Computed properties of Zr3TiS5Se3 (P3m1)

This crystal was modelled from Hf3TiS5Se3 (P3m1; itself made from HfS2 by substitution) by replacing Hf by Zr.

rVV10: plane-wave DFT (our DFT code), gave the structure
HSEsol: hybrid DFT (our DFT code), at the rVV10 geometry
LDA: plane-wave DFT (VASP), at the rVV10 geometry

Computing times, on virtual CPUs of a shared Intel Xeon (Granite Rapids) server
Method | k-points | One run
rVV10 (our DFT code) | 10×10×2 | 2.7 min on 1 CPU
LDA (VASP) | 10×10×2 | not given
HSEsol (our DFT code) | 6×6×1 | 3.6 min on 2 CPUs
One run is the wall time to compute the 12-atom cell from scratch, at fixed geometry with those k-points, plus any analysis of its bands, orbitals and charges, which differs between methods.

The formation energy's elemental references include the S8 molecule. The geometry comes from the rVV10 functional, which tends to make lattice constants too large, by up to about 3%.

data_Zr3TiS5Se3
_symmetry_space_group_name_H-M 'P3m1'
_symmetry_Int_Tables_number 156
_cell_length_a 3.692
_cell_length_b 3.692
_cell_length_c 23.718
_cell_angle_alpha 90
_cell_angle_beta 90
_cell_angle_gamma 120
loop_
_atom_site_label
_atom_site_fract_x
_atom_site_fract_y
_atom_site_fract_z
S1 0.6667 0.3333 0.8142
S2 0.3333 0.6667 0.6905
S3 0.6667 0.3333 0.3125
S4 0.3333 0.6667 0.4349
S5 0.6667 0.3333 0.0573
Ti1 0 0 0.0046
Se1 0.3333 0.6667 0.9386
Se2 0.6667 0.3333 0.5664
Se3 0.3333 0.6667 0.181
Zr1 0 0 0.7524
Zr2 0 0 0.4955
Zr3 0 0 0.252

Ti has 3 S at 2.47 and 3 Se at 2.64 Å.

Band gap (eV): rVV10 gives 0.26, HSEsol gives 0.89, LDA gives 0.16
Formation energy (eV/atom): rVV10 gives −1.483
Volume per atom (Å³): rVV10 gives 23.34

The rVV10 gap is so narrow that the bands may be crossed or inverted.